Relaxed structures: BaMgPdCd

In BaMgPdCd, every Mg atom was replaced by Ca, Sc or In. Each began in the structure of BaMgPdCd, and the atoms and the lattice relaxed within its symmetry.

BaMgPdCd (R3m), relaxed in PBEsol (our DFT code):
{"group": "R3m", "cell": {"a": 4.734, "c": 16.885}, "sites": [["Ba", "3a", 0, 0, 0.9997], ["Cd", "3a", 0, 0, 0.8007], ["Mg", "3a", 0, 0, 0.5155], ["Pd", "3a", 0, 0, 0.1885]]}

BaMgPdCd (R3m), relaxed in optB86b-vdW (VASP):
{"group": "R3m", "cell": {"a": 4.749, "c": 16.959}, "sites": [["Ba", "3a", 0, 0, 0.9986], ["Cd", "3a", 0, 0, 0.7974], ["Mg", "3a", 0, 0, 0.5163], ["Pd", "3a", 0, 0, 0.1922]]}

BaMgPdCd (R3m), relaxed in r2SCAN+SOC (our DFT code):
{"group": "R3m", "cell": {"a": 4.776, "c": 17.294}, "sites": [["Ba", "3a", 0, 0, 0.9999], ["Cd", "3a", 0, 0, 0.1974], ["Mg", "3a", 0, 0, 0.4858], ["Pd", "3a", 0, 0, 0.8124]]}

BaMgPdCd (R3m), relaxed in HSE06 (our DFT code):
{"group": "R3m", "cell": {"a": 4.82, "c": 17.262}, "sites": [["Ba", "3a", 0, 0, 0.9996], ["Cd", "3a", 0, 0, 0.1968], ["Mg", "3a", 0, 0, 0.4861], ["Pd", "3a", 0, 0, 0.8131]]}

BaMgPdCd (R3m), relaxed in HSEsol (our DFT code):
{"group": "R3m", "cell": {"a": 4.766, "c": 16.957}, "sites": [["Ba", "3a", 0, 0, 0.9994], ["Cd", "3a", 0, 0, 0.1966], ["Mg", "3a", 0, 0, 0.4862], ["Pd", "3a", 0, 0, 0.8134]]}

BaMgPdCd (R3m), relaxed in LDA (SIESTA):
{"group": "R3m", "cell": {"a": 4.677, "c": 16.657}, "sites": [["Ba", "3a", 0, 0, 0.9994], ["Cd", "3a", 0, 0, 0.7992], ["Mg", "3a", 0, 0, 0.5154], ["Pd", "3a", 0, 0, 0.1903]]}

BaCaPdCd (R3m), relaxed in PBEsol (our DFT code):
{"group": "R3m", "cell": {"a": 5.034, "c": 16.767}, "sites": [["Ba", "3a", 0, 0, 0.9959], ["Ca", "3a", 0, 0, 0.4791], ["Cd", "3a", 0, 0, 0.2074], ["Pd", "3a", 0, 0, 0.8132]]}

BaCaPdCd (R3m), relaxed in HSE06 (our DFT code):
{"group": "R3m", "cell": {"a": 5.153, "c": 17.3}, "sites": [["Ba", "3a", 0, 0, 0.0052], ["Ca", "3a", 0, 0, 0.5203], ["Cd", "3a", 0, 0, 0.7938], ["Pd", "3a", 0, 0, 0.1851]]}

BaScPdCd (R3m), relaxed in PBEsol (our DFT code):
{"group": "R3m", "cell": {"a": 4.765, "c": 17.157}, "sites": [["Ba", "3a", 0, 0, 0.9978], ["Cd", "3a", 0, 0, 0.2019], ["Pd", "3a", 0, 0, 0.8127], ["Sc", "3a", 0, 0, 0.4833]]}

BaScPdCd (R3m), relaxed in GAM (VASP) (doubtful: it relaxed to a cell whose proportions differ from the given one's by over 8%):
{"group": "R3m", "cell": {"a": 5.01, "c": 16.712}, "sites": [["Ba", "3a", 0, 0, 0.9995], ["Cd", "3a", 0, 0, 0.7872], ["Pd", "3a", 0, 0, 0.2027], ["Sc", "3a", 0, 0, 0.5151]]}

BaScPdCd (R3m), relaxed in HSE06 (our DFT code):
{"group": "R3m", "cell": {"a": 4.867, "c": 17.503}, "sites": [["Ba", "3a", 0, 0, 0.9969], ["Cd", "3a", 0, 0, 0.1986], ["Pd", "3a", 0, 0, 0.8144], ["Sc", "3a", 0, 0, 0.4856]]}

BaInPdCd (R3m), relaxed in PBEsol (our DFT code):
{"group": "R3m", "cell": {"a": 4.754, "c": 16.918}, "sites": [["Ba", "3a", 0, 0, 0.9969], ["Cd", "3a", 0, 0, 0.7973], ["In", "3a", 0, 0, 0.5275], ["Pd", "3a", 0, 0, 0.1827]]}

BaInPdCd (R3m), relaxed in GAM (VASP):
{"group": "R3m", "cell": {"a": 5.022, "c": 16.846}, "sites": [["Ba", "3a", 0, 0, 0.0061], ["Cd", "3a", 0, 0, 0.2084], ["In", "3a", 0, 0, 0.4757], ["Pd", "3a", 0, 0, 0.8053]]}

BaInPdCd (R3m), relaxed in optB86b-vdW (VASP):
{"group": "R3m", "cell": {"a": 4.798, "c": 16.868}, "sites": [["Ba", "3a", 0, 0, 0.9962], ["Cd", "3a", 0, 0, 0.7934], ["In", "3a", 0, 0, 0.5295], ["Pd", "3a", 0, 0, 0.1852]]}

BaInPdCd (R3m), relaxed in r2SCAN+SOC (our DFT code):
{"group": "R3m", "cell": {"a": 4.793, "c": 17.349}, "sites": [["Ba", "3a", 0, 0, 0.0029], ["Cd", "3a", 0, 0, 0.2014], ["In", "3a", 0, 0, 0.4727], ["Pd", "3a", 0, 0, 0.8185]]}

BaInPdCd (R3m), relaxed in HSE06 (our DFT code):
{"group": "R3m", "cell": {"a": 4.821, "c": 17.375}, "sites": [["Ba", "3a", 0, 0, 0.0033], ["Cd", "3a", 0, 0, 0.2003], ["In", "3a", 0, 0, 0.4734], ["Pd", "3a", 0, 0, 0.8186]]}

BaInPdCd (R3m), relaxed in HSEsol (our DFT code):
{"group": "R3m", "cell": {"a": 4.757, "c": 17.112}, "sites": [["Ba", "3a", 0, 0, 0.003], ["Cd", "3a", 0, 0, 0.2001], ["In", "3a", 0, 0, 0.4736], ["Pd", "3a", 0, 0, 0.8189]]}

BaInPdCd (R3m), relaxed in LDA (SIESTA):
{"group": "R3m", "cell": {"a": 4.714, "c": 16.627}, "sites": [["Ba", "3a", 0, 0, 0.9969], ["Cd", "3a", 0, 0, 0.7951], ["In", "3a", 0, 0, 0.5295], ["Pd", "3a", 0, 0, 0.183]]}
